Relaxed structures from a DFT study of B on N's site in Si3N4 (P63/m); 2c (on the threefold axis) N site, neutral, B relaxed off the site

They can include metastable forms, forms that only their symmetry keeps from distorting, and reference structures, such as a clean host or a free molecule. Many lattices were held, and may come from another functional.

A supercell with the defect (1 B, 47 N and 36 Si atoms), relaxed in r2SCAN:
84
Lattice="3.8027 -6.5864 5.8111 -7.6053 0 5.8111 -3.8027 -6.5864 -5.8111" pbc="T T T"
N -2.796 -8.781 -2.158
N -6.195 -6.383 -2.182
N -2.412 -4.554 -2.211
Si -1.438 -7.716 -2.103
N -1.015 -11.201 -0.747
Si -3.642 -9.278 -0.714
N -5.224 -8.577 -0.727
N -8.973 -6.822 -0.727
N -1.588 -6.693 -0.747
Si -6.199 -5.439 -0.731
Si -1.616 -4.992 -0.737
N -4.801 -4.411 -0.75
N -1.384 -1.952 -0.75
B 0 -8.782 0.115
Si -0.186 -10.618 0.671
N -2.923 -8.709 0.738
Si -6.018 -8.102 0.746
Si -8.987 -7.747 0.746
Si -1.497 -7.702 0.671
N -6.171 -6.381 0.731
N -2.419 -4.552 0.732
Si -4.018 -3.904 0.716
N -3.803 -2.195 0.695
Si -2.216 -1.528 0.716
N -7.605 -8.782 0.805
Si -2.433 -12.025 2.17
Si -5.398 -11.664 2.183
N -3.815 -10.983 2.18
N -1.01 -11.04 2.151
Si -3.63 -9.267 2.192
N -5.239 -8.578 2.228
N -8.965 -6.835 2.228
N -1.45 -6.777 2.151
Si -6.213 -5.429 2.183
Si 1.395 -5.395 2.192
Si -9.172 -5.096 2.192
Si -1.592 -5.053 2.17
N -7.594 -4.398 2.18
N -4.812 -4.414 2.175
N 0.001 -4.377 2.18
Si -7.382 -2.681 2.17
Si 0.203 -2.666 2.183
N -1.376 -1.961 2.175
N 0 -8.782 3.513
Si -0.213 -10.499 3.585
N -2.738 -8.806 3.6
Si 1.594 -8.108 3.585
Si -1.38 -7.739 3.585
N 1.348 -6.399 3.6
N -2.43 -4.616 3.629
Si -4.005 -3.904 3.625
N -6.586 -2.173 3.629
N -3.803 -2.195 3.61
Si -2.221 -1.516 3.625
Si -5.181 -1.165 3.625
N -6.208 -11.204 3.653
Si -7.808 -10.56 3.708
Si -5.963 -8.069 3.708
N -6.206 -6.361 3.653
N -7.605 -8.782 4.105
Si -5.354 -11.688 5.097
N -3.776 -10.987 5.087
Si -3.515 -9.277 5.074
N -5.003 -8.452 5.064
N -1.419 -6.809 5.061
Si 1.329 -5.49 5.074
Si -6.214 -5.379 5.097
Si -1.61 -5.085 5.08
N -7.61 -4.364 5.087
N -4.815 -4.36 5.084
N -0.021 -4.409 5.087
Si -7.401 -2.649 5.08
N -6.206 -11.349 6.549
N -2.733 -8.801 6.543
Si -5.922 -8.025 6.482
Si -1.372 -7.741 6.527
N 1.35 -6.405 6.543
N -6.08 -6.287 6.549
N -2.441 -4.638 6.542
N -6.599 -2.154 6.542
Si -4.008 -3.909 6.557
N -5.144 -8.528 7.962
N -1.417 -6.798 7.986
N -4.808 -4.346 8.039

A supercell with the defect (1 B, 119 N and 90 Si atoms), relaxed in r2SCAN:
210
Lattice="0 -13.1728 0 -11.408 -6.5864 0 0 0 -14.5277" pbc="T T T"
B 0 -8.782 -14.43
Si -9.728 -14.62 -13.86
Si -0.192 -10.611 -13.86
Si -1.488 -7.701 -13.86
N -10.011 -17.911 -13.79
N -6.539 -15.387 -13.789
Si -5.174 -14.328 -13.794
N -2.451 -12.99 -13.789
N -9.904 -12.888 -13.79
N -6.243 -11.215 -13.796
Si -7.818 -10.492 -13.794
N -7.605 -8.782 -13.798
N -10.393 -8.745 -13.796
N -2.9 -8.72 -13.79
Si -6.018 -8.111 -13.794
Si -8.98 -7.743 -13.794
N -6.18 -6.386 -13.796
N -2.418 -4.556 -13.789
Si -4.018 -3.904 -13.794
N -3.802 -2.196 -13.801
Si -2.215 -1.528 -13.794
Si -7.386 -15.857 -12.352
N -8.957 -15.121 -12.369
Si -2.434 -12.021 -12.352
N -1.011 -11.029 -12.369
N -1.44 -6.784 -12.369
Si -1.588 -5.055 -12.352
Si -9.18 -18.272 -12.339
N -5.222 -13.381 -12.342
Si -10.007 -11.987 -12.339
Si -5.403 -11.659 -12.342
N -11.404 -10.967 -12.342
N -8.618 -10.959 -12.327
N -3.813 -10.979 -12.342
Si -11.198 -9.251 -12.342
Si -3.629 -9.26 -12.339
N -5.213 -8.571 -12.327
N -8.984 -6.816 -12.327
Si -6.215 -5.436 -12.342
N -7.598 -4.4 -12.342
N -4.814 -4.418 -12.342
N -1.372 -1.96 -12.342
N 0 -8.782 -11.001
N -10.027 -17.798 -10.897
N -6.587 -15.355 -10.891
Si -9.811 -14.682 -10.927
Si -5.187 -14.332 -10.892
N -9.994 -12.958 -10.897
N -2.398 -12.964 -10.891
N -6.231 -11.208 -10.886
Si -7.808 -10.492 -10.878
Si -0.204 -10.509 -10.927
N -10.393 -8.76 -10.886
N -7.605 -8.782 -10.857
N -2.794 -8.763 -10.897
Si -6.023 -8.102 -10.878
Si -8.985 -7.752 -10.878
Si -1.393 -7.742 -10.927
N -6.192 -6.379 -10.886
N -2.422 -4.614 -10.891
Si -4.008 -3.913 -10.892
N -3.802 -2.196 -10.894
Si -2.212 -1.515 -10.892
N -8.995 -15.144 -9.455
N -1.012 -10.984 -9.455
N -1.401 -6.804 -9.455
Si -9.198 -18.243 -9.439
N -7.608 -17.563 -9.436
Si -7.404 -15.846 -9.445
N -5.212 -13.381 -9.438
Si -10.023 -12.018 -9.439
Si -2.416 -12.01 -9.445
Si -5.391 -11.656 -9.437
N -8.622 -10.999 -9.431
N -3.801 -10.975 -9.436
Si -11.201 -9.263 -9.438
Si -3.594 -9.258 -9.439
N -5.177 -8.554 -9.431
N -9.017 -6.793 -9.431
Si -6.223 -5.427 -9.438
Si -1.588 -5.076 -9.445
N -4.819 -4.41 -9.438
N 0.001 -4.394 -9.436
N -1.377 -1.969 -9.439
N -10.035 -17.791 -7.986
N -6.601 -15.342 -7.988
Si -9.818 -14.69 -7.994
Si -5.188 -14.331 -7.988
N -9.996 -12.968 -7.986
N -2.38 -12.959 -7.988
N -6.228 -11.204 -7.985
Si -7.813 -10.499 -7.982
Si -0.208 -10.498 -7.994
N -10.391 -8.764 -7.985
N -7.605 -8.782 -7.975
N -2.784 -8.76 -7.986
N 0 -8.782 -7.992
Si -6.014 -8.103 -7.983
Si -8.988 -7.744 -7.983
Si -1.382 -7.744 -7.994
N -6.197 -6.378 -7.985
N -2.427 -4.632 -7.988
Si -4.008 -3.915 -7.988
N -3.802 -2.196 -7.986
Si -2.211 -1.514 -7.988
Si -9.199 -18.242 -6.534
N -7.609 -17.563 -6.533
Si -7.406 -15.846 -6.536
N -8.996 -15.147 -6.528
N -5.21 -13.38 -6.536
Si -10.024 -12.019 -6.534
Si -2.414 -12.009 -6.536
Si -5.392 -11.655 -6.534
N -8.622 -11.001 -6.532
N -3.8 -10.975 -6.533
N -1.014 -10.981 -6.528
Si -11.2 -9.263 -6.535
Si -3.593 -9.259 -6.534
N -5.175 -8.553 -6.532
N -9.019 -6.792 -6.532
N -1.397 -6.804 -6.528
Si -6.224 -5.429 -6.535
Si -1.588 -5.077 -6.536
N -4.821 -4.409 -6.536
N 0.001 -4.395 -6.533
N -1.377 -1.971 -6.536
N -10.033 -17.79 -5.077
N -6.603 -15.34 -5.083
Si -9.816 -14.686 -5.066
Si -5.19 -14.33 -5.084
N -9.998 -12.967 -5.077
N -2.378 -12.957 -5.083
N -6.229 -11.201 -5.084
Si -7.815 -10.499 -5.082
Si -0.205 -10.502 -5.066
N -10.388 -8.764 -5.084
N -7.605 -8.782 -5.083
N -2.784 -8.762 -5.077
Si -6.014 -8.105 -5.082
Si -8.987 -7.742 -5.082
Si -1.387 -7.744 -5.066
N -6.198 -6.381 -5.084
N -2.427 -4.635 -5.083
Si -4.008 -3.916 -5.084
N -3.802 -2.196 -5.081
Si -2.21 -1.513 -5.084
N 0 -8.782 -4.995
Si -9.193 -18.241 -3.626
Si -7.393 -15.853 -3.625
N -8.999 -15.146 -3.601
N -5.217 -13.376 -3.637
Si -10.028 -12.014 -3.626
Si -2.428 -12.017 -3.625
Si -5.396 -11.654 -3.632
N -11.406 -10.977 -3.633
N -8.624 -11.001 -3.631
N -3.804 -10.976 -3.633
N -1.011 -10.98 -3.601
Si -11.197 -9.259 -3.632
Si -3.595 -9.264 -3.626
N -5.174 -8.554 -3.631
N -9.018 -6.791 -3.631
N -1.398 -6.807 -3.601
Si -6.222 -5.433 -3.632
Si -1.588 -5.062 -3.625
N -7.606 -4.393 -3.633
N -4.82 -4.417 -3.637
N -1.37 -1.966 -3.637
N -10.01 -17.776 -2.164
N -6.529 -15.39 -2.204
Si -5.17 -14.325 -2.187
N -10.022 -12.954 -2.164
N -2.458 -12.996 -2.204
N -6.237 -11.209 -2.181
Si -7.813 -10.492 -2.184
N -10.392 -8.754 -2.181
N -7.605 -8.782 -2.202
N -2.784 -8.789 -2.164
Si -6.02 -8.107 -2.184
Si -8.982 -7.747 -2.184
N -6.187 -6.383 -2.181
N -2.421 -4.546 -2.204
Si -4.023 -3.902 -2.187
N -3.803 -2.196 -2.178
Si -2.215 -1.533 -2.187
Si -9.753 -14.659 -2.116
Si -0.213 -10.57 -2.116
Si -1.441 -7.704 -2.116
N 0 -8.782 -1.735
N -8.801 -15.036 -0.752
N -1.016 -11.206 -0.752
N -1.591 -6.691 -0.752
Si -9.163 -18.263 -0.714
Si -7.315 -15.864 -0.733
N -5.227 -13.387 -0.727
Si -2.476 -12.079 -0.733
Si -10.023 -11.976 -0.714
Si -5.415 -11.664 -0.723
N -8.624 -10.963 -0.734
N -3.822 -10.995 -0.726
Si -3.63 -9.279 -0.714
Si -11.197 -9.238 -0.723
N -5.207 -8.574 -0.734
N -8.985 -6.81 -0.734
Si -6.204 -5.444 -0.723
Si -1.617 -4.989 -0.733
N -7.58 -4.399 -0.726
N -4.807 -4.42 -0.727
N -0.006 -4.366 -0.726
N -1.374 -1.953 -0.727

A supercell with the defect (1 B, 47 N and 36 Si atoms), relaxed in HSE06:
84
Lattice="3.7991 -6.5802 5.8041 -7.5982 0 5.8041 -3.7991 -6.5802 -5.8041" pbc="T T T"
N -6.188 -6.378 -2.172
N -2.412 -4.549 -2.201
N -2.791 -8.773 -2.147
Si -1.436 -7.708 -2.09
N -1.017 -11.192 -0.738
Si -3.637 -9.271 -0.705
N -5.218 -8.57 -0.717
N -8.965 -6.815 -0.717
N -1.586 -6.684 -0.738
Si -6.195 -5.436 -0.722
Si -1.616 -4.984 -0.728
N -4.799 -4.407 -0.741
N -1.382 -1.953 -0.741
B 0 -8.774 0.088
Si -0.186 -10.605 0.675
N -2.919 -8.7 0.746
Si -1.492 -7.697 0.675
N -6.165 -6.377 0.738
N -2.418 -4.548 0.74
Si -4.017 -3.9 0.724
N -3.799 -2.194 0.703
Si -2.213 -1.53 0.724
N -7.598 -8.774 0.813
Si -6.012 -8.097 0.754
Si -8.977 -7.739 0.754
Si -2.431 -12.015 2.175
Si -5.393 -11.651 2.189
N -3.811 -10.973 2.186
N -1.011 -11.027 2.155
Si -3.626 -9.259 2.198
N -5.235 -8.571 2.235
N -8.955 -6.829 2.235
N -1.445 -6.772 2.155
Si -6.209 -5.426 2.189
Si 1.393 -5.392 2.198
Si -9.164 -5.091 2.198
Si -1.59 -5.048 2.175
N -7.587 -4.395 2.186
N -4.81 -4.412 2.181
N 0.002 -4.374 2.187
Si -7.375 -2.68 2.175
Si 0.206 -2.665 2.189
N -1.373 -1.961 2.181
N 0 -8.774 3.517
Si -0.216 -10.488 3.589
N -2.733 -8.797 3.604
Si 1.593 -8.105 3.589
Si -1.376 -7.73 3.589
N 1.347 -6.396 3.603
N -2.429 -4.613 3.632
Si -4.003 -3.901 3.628
N -6.579 -2.17 3.632
N -3.799 -2.194 3.614
Si -2.218 -1.517 3.629
Si -5.175 -1.163 3.629
N -6.203 -11.192 3.657
Si -7.803 -10.551 3.714
Si -5.957 -8.064 3.714
N -6.201 -6.357 3.657
N -7.598 -8.774 4.122
Si -5.349 -11.676 5.1
N -3.773 -10.977 5.089
Si -3.508 -9.269 5.076
N -4.995 -8.446 5.066
N -1.416 -6.801 5.063
Si 1.325 -5.489 5.076
Si -6.209 -5.376 5.099
Si -1.609 -5.079 5.082
N -7.603 -4.36 5.089
N -4.812 -4.357 5.087
N -0.021 -4.405 5.089
Si -7.392 -2.648 5.082
N -2.728 -8.793 6.544
Si -5.919 -8.02 6.479
Si -1.368 -7.733 6.528
N 1.348 -6.402 6.544
N -2.439 -4.633 6.542
N -6.591 -2.152 6.542
N -6.202 -11.338 6.55
N -6.074 -6.283 6.55
Si -4.006 -3.906 6.558
N -5.141 -8.524 7.959
N -1.415 -6.79 7.985
N -4.805 -4.342 8.039

A supercell with the defect (1 B, 47 N and 36 Si atoms), relaxed in PBEsol:
84
Lattice="3.8129 -6.6042 5.8211 -7.6259 0 5.8211 -3.8129 -6.6042 -5.8211" pbc="T T T"
N -2.79 -8.805 -2.153
N -6.213 -6.41 -2.179
N -2.427 -4.555 -2.207
Si -1.434 -7.727 -2.096
N -1.029 -11.237 -0.738
Si -3.639 -9.306 -0.706
N -5.231 -8.61 -0.719
N -8.993 -6.83 -0.719
N -1.59 -6.699 -0.738
Si -6.224 -5.464 -0.724
Si -1.625 -4.991 -0.73
N -4.826 -4.425 -0.743
N -1.381 -1.968 -0.743
B 0 -8.806 0.06
Si -0.196 -10.632 0.676
N -2.919 -8.729 0.75
Si -1.483 -7.723 0.677
N -6.191 -6.409 0.74
N -2.433 -4.554 0.743
Si -4.043 -3.913 0.726
N -3.813 -2.202 0.703
Si -2.216 -1.546 0.726
N -7.626 -8.806 0.822
Si -6.029 -8.136 0.756
Si -9.004 -7.758 0.756
Si -2.446 -12.065 2.18
Si -5.416 -11.683 2.196
N -1.024 -11.066 2.159
N -3.824 -11.013 2.193
Si -3.628 -9.294 2.206
N -5.248 -8.611 2.241
N -8.984 -6.844 2.241
N -1.444 -6.789 2.159
Si -6.239 -5.455 2.196
Si 1.392 -5.42 2.206
Si -9.202 -5.1 2.206
Si -1.599 -5.058 2.18
N -7.615 -4.411 2.193
N -4.837 -4.431 2.188
N 0.002 -4.391 2.193
Si -7.393 -2.69 2.18
Si 0.217 -2.677 2.196
N -1.371 -1.975 2.188
N 0 -8.806 3.523
Si -0.228 -10.525 3.599
N -2.731 -8.829 3.615
Si 1.602 -8.145 3.599
Si -1.374 -7.749 3.599
N 1.346 -6.43 3.614
N -2.443 -4.623 3.642
Si -4.028 -3.914 3.639
N -6.595 -2.176 3.642
N -3.813 -2.202 3.625
Si -2.222 -1.532 3.639
Si -5.189 -1.159 3.639
N -6.231 -11.223 3.668
Si -7.843 -10.588 3.725
Si -5.974 -8.103 3.725
N -6.229 -6.39 3.668
N -7.626 -8.806 4.148
Si -5.373 -11.708 5.116
N -3.786 -11.017 5.104
Si -3.509 -9.305 5.092
N -5.007 -8.483 5.083
N -1.418 -6.817 5.078
Si 1.322 -5.518 5.091
Si -6.239 -5.405 5.115
Si -1.619 -5.087 5.097
N -7.631 -4.376 5.104
N -4.84 -4.374 5.102
N -0.021 -4.422 5.104
Si -7.408 -2.659 5.097
Si -5.947 -8.063 6.498
Si -1.366 -7.752 6.547
N -6.232 -11.372 6.571
N -2.727 -8.824 6.564
N 1.348 -6.435 6.564
N -6.099 -6.317 6.571
N -2.454 -4.643 6.561
Si -4.031 -3.919 6.577
N -6.606 -2.158 6.562
N -5.157 -8.564 7.98
N -1.417 -6.805 8.009
N -4.833 -4.359 8.062
